Relaxed structures: HfZrO4

In HfZrO4, every Zr atom was replaced by Ti or Sn. Each began in the structure of HfZrO4, and the atoms and the lattice relaxed within its symmetry.

HfTiO4 (R-3m), unstable to distortion according to a learned potential, relaxed in PBE (GPAW):
{"group": "R-3m", "cell": {"a": 3.538, "c": 17.009}, "sites": [["Hf", "3b", 0, 0, 0.5], ["O", "6c", 0, 0, 0.1219], ["O", "6c", 0, 0, 0.3708], ["Ti", "3a", 0, 0, 0]]}

HfSnO4 (R-3m), unstable to distortion according to a learned potential, relaxed in PBE (GPAW):
{"group": "R-3m", "cell": {"a": 3.56, "c": 18.286}, "sites": [["Hf", "3b", 0, 0, 0.5], ["O", "6c", 0, 0, 0.1246], ["O", "6c", 0, 0, 0.3759], ["Sn", "3a", 0, 0, 0]]}
